Crystal record: Rb2TaNbS6 (Fm-3m)

This crystal was modelled from K2TaNbO6 (Pmm2; itself made from KNbO3 by substitution) by replacing O by S, then relaxing it anew from a structure of space group Fm-3m, then replacing K by Rb.

How was it computed?
We optimised the atoms and lattice with plane-wave PBE in VASP, keeping the symmetry. For comparison we relaxed it with the machine-learned potential PET-MAD-S 1.6+D3(BJ).

Computing times, on virtual CPUs of a shared server
Method | k-points | One run
PBE (VASP) | 4×4×4 | 90 s on 1 CPU
r2SCAN (VASP) | 4×4×4 | 5 min on 1 CPU
PET-MAD-S 1.6+D3(BJ) | n/a | under 1 s on 1 CPU
One run is the wall time to compute the 10-atom cell from scratch, at fixed geometry with those k-points, plus any analysis of its bands, orbitals and charges, which differs between methods.

A machine-learned potential finds that this structure, once disturbed, distorts and gains at least 71 meV per atom. The formation energy's elemental references include the S8 molecule.

Where are the atoms?
The crystal is cubic (Fm-3m). Its primitive cell in POSCAR format:
Rb2TaNbS6
1.0
0 4.8929 4.8929
4.8929 0 4.8929
4.8929 4.8929 0
S Rb Nb Ta
6 2 1 1
Direct
0.7495 0.2505 0.2505
0.2505 0.7495 0.7495
0.2505 0.7495 0.2505
0.7495 0.2505 0.7495
0.2505 0.2505 0.7495
0.7495 0.7495 0.2505
0.25 0.25 0.25
0.75 0.75 0.75
0 0 0
0.5 0.5 0.5

Ta has 6 S at 2.44 Å; Nb has 6 S at 2.45 Å.

What does the calculation predict?
Property | PBE | PET-MAD-S 1.6+D3(BJ)
Formation energy (eV/atom) | −0.970 | −1.291
Volume per atom (Å³) | 23.43 | 22.89
Bulk modulus (GPa) | n/a | 83
Highest TO phonon at Γ (cm⁻¹) | 454 | 464

It has no band gap in PBE.

What is known of its stability?
At 0 K, PBE finds it unstable, with imaginary vibration at the zone centre (down to 111i cm⁻¹).